AgHfPO5 (C2/c)

This crystal was modelled from AgHfVO5 (C2/c) by replacing V by P.

Method
Structure relaxed by PBEsol in our DFT code. Also run on that structure: G0W0@r2SCAN (VASP). Relaxed separately: the machine-learned potential MACE-MPA-0+D3(BJ).

Computing times, on virtual CPUs of a shared AMD EPYC server
Method | k-points | One run
PBEsol (our DFT code) | 5×5×4 | 50 s on 1 CPU
r2SCAN (our DFT code) | 5×5×4 | 75 s on 1 CPU
HISS (our DFT code) | 3×3×2 | 1.8 min on 1 CPU
HSE06 (VASP) | 3×3×2 | not given
G0W0@r2SCAN (VASP) | 3×3×2 | not given
evGW@r2SCAN (VASP) | 2×2×2 | not given
MACE-MPA-0+D3(BJ) | n/a | under 1 s on 1 CPU
One run is the wall time to compute the 16-atom cell from scratch, at fixed geometry with those k-points, plus any analysis of its bands, orbitals and charges, which differs between methods. Semilocal runs correct the energies, forces and stresses of HISS (our DFT code) and HSE06 (VASP) for a coarse k-mesh, and a single run's time leaves them out.

The G0W0@r2SCAN gap is rough, as its basis and k-mesh aren't fully converged. The formation energy's elemental references include orthorhombic P.

Structure
data_AgHfPO5
_symmetry_space_group_name_H-M 'C2/c'
_symmetry_Int_Tables_number 15
_cell_length_a 7.203
_cell_length_b 8.608
_cell_length_c 7.665
_cell_angle_alpha 90
_cell_angle_beta 117.53
_cell_angle_gamma 90
loop_
_atom_site_label
_atom_site_fract_x
_atom_site_fract_y
_atom_site_fract_z
O1 0 0.0727 0.75
O2 0.0664 0.2253 0.1232
O3 0.3181 0.0626 0.6173
P1 0 0.3279 0.25
Ag1 0 0.6775 0.25
Hf1 0 0 0

Properties
Property | Method and value
Band gap (eV) | PBEsol gives 2.87, G0W0@r2SCAN gives 5.15
Formation energy (eV/atom) | PBEsol gives −2.354
Volume per atom (Å³) | PBEsol gives 13.17, MACE-MPA-0+D3(BJ) gives 13.29
Harmonic-mean electron mass (m_e) | PBEsol gives 0.524

In PBEsol the gap is nearly direct; the valence edge is mainly Ag d and O p; the conduction edge is mainly Ag s and O s. evGW@r2SCAN tends to overestimate gaps. The self-consistent evGW@r2SCAN in the program VASP gives a band gap of 5.84 eV. Local-orbital vdW-DF-cx in the program SIESTA has no result, as it relaxes the parent to another structure.

Stability
At 0 K, PBEsol finds a vibration that is very soft or unstable, though r2SCAN in our DFT code finds no imaginary vibration at the zone centre.